Computed properties of LiSc4Ir2 (R-3m)

This crystal was derived from MgSc4Ir2 (R-3m) by replacing Mg by Li.

Structure relaxed by r2SCAN in our DFT code. Relaxed separately: the hybrid HSE06 (our DFT code), PBEsol (our DFT code) and the machine-learned potential MACE-MPA-0.

Computing times, on virtual CPUs of a shared AMD EPYC server
Method | k-points | One run
r2SCAN (our DFT code) | 10×10×10 | 68 s on 1 CPU
r2SCAN (VASP) | 10×10×10 | not given
PBEsol (our DFT code) | 10×10×10 | 43 s on 1 CPU
MS2 (VASP) | 10×10×10 | not given
HSE03 (our DFT code) | 8×8×8 | 40 s on 8 CPUs
HSE06 (our DFT code) | 8×8×8 | 51 s on 8 CPUs
MACE-MPA-0 | n/a | under 1 s on 1 CPU
One run is the wall time to compute the 7-atom cell from scratch, at fixed geometry with those k-points, plus any analysis of its bands, orbitals and charges, which differs between methods.

HSE06 tends to make a metal's bands too wide and its moments too large, so a GGA is often nearer to measurement. The density of states is a broadened average over interpolated bands, and can be 20% or more from the value at the Fermi level itself.

Property | r2SCAN | HSE06 | PBEsol | MACE-MPA-0
Formation energy (eV/atom) | −0.753 | −0.778 | −0.654 | −0.692
Volume per atom (Å³) | 19.07 | 19.10 | 18.60 | 19.26
Bulk modulus (GPa) | 105 | 103 | 107 | 97
Density of states at E_F (states/eV per atom) | 0.86 | 0.70 | 0.88 | n/a
Shear modulus (GPa) | 25 | 15 | 30 | 32
Debye temperature from elasticity (K) | 237 | 183 | 255 | 267
Highest phonon at Γ (cm⁻¹) | n/a | n/a | 401 | 358

It has no band gap in r2SCAN. It has none in HSE03 or HSE06 either.

At 0 K, PBEsol finds no imaginary vibration at the zone centre.

data_LiSc4Ir2
_symmetry_space_group_name_H-M 'R-3m'
_symmetry_Int_Tables_number 166
_cell_length_a 4.58
_cell_length_b 4.58
_cell_length_c 22.044
_cell_angle_alpha 90
_cell_angle_beta 90
_cell_angle_gamma 120
loop_
_atom_site_label
_atom_site_fract_x
_atom_site_fract_y
_atom_site_fract_z
Li1 0 0 0
Sc1 0 0 0.1289
Sc2 0 0 0.3798
Ir1 0 0 0.2524